Crystal record: AuInTe2 (R-3m)

AuInTe2 was modelled from CuSbSe2 (R-3m; itself made from SnSe by substitution) by replacing Se by Te, then replacing Sb by In, then replacing Cu by Au.

Method
Structure relaxed by PBEsol in a DFT program. Relaxed separately: r2SCAN+SOC and the machine-learned potential SevenNet-l3i5.

Computing times, on virtual CPUs of a shared Intel Xeon (Granite Rapids) server
Method | k-points | One run
PBEsol | 9×9×9 | 38 s on 1 CPU
r2SCAN+SOC | 9×9×9 | 99 s on 4 CPUs
SevenNet-l3i5 | n/a | under 1 s on 1 CPU
One run is the wall time to compute the 4-atom cell from scratch, at fixed geometry with those k-points, plus any analysis of its bands, orbitals and charges, which differs between methods.

A machine-learned potential finds that this structure, once disturbed, distorts and gains at least 58 meV per atom. The density of states is a broadened average over interpolated bands, and can be 20% or more from the value at the Fermi level itself. PBEsol: This metal's shear constants change too much with the k-mesh or smearing to give. The Fermi velocity is from interpolated bands, which at times puts it 10 to 20% too low.

Structure
{"space_group": "R-3m (No. 166, hexagonal axes)", "abc_angstrom": [4.184, 4.184, 20.439], "angles": [90, 90, 120], "sites": [["Au", "3a", 0, 0, 0], ["Te", "6c", 0, 0, 0.2571], ["In", "3b", 0, 0, 0.5]]}

Properties
Property | PBEsol | r2SCAN+SOC | SevenNet-l3i5
Formation energy (eV/atom) | −0.154 | −0.182 | −0.153
Volume per atom (Å³) | 25.82 | 26.61 | 27.46
Bulk modulus (GPa) | 68 | n/a | n/a
Density of states at E_F (states/eV per atom) | 0.55 | 0.52 | n/a
Highest phonon at Γ (cm⁻¹) | 120 | n/a | 100
Mean Fermi velocity (10⁵ m/s) | 7.9 | 7.1 | n/a

It has no band gap in PBEsol.

Stability
At 0 K, PBEsol finds no imaginary vibration at the zone centre, though SevenNet-l3i5 finds a vibration that is very soft or unstable.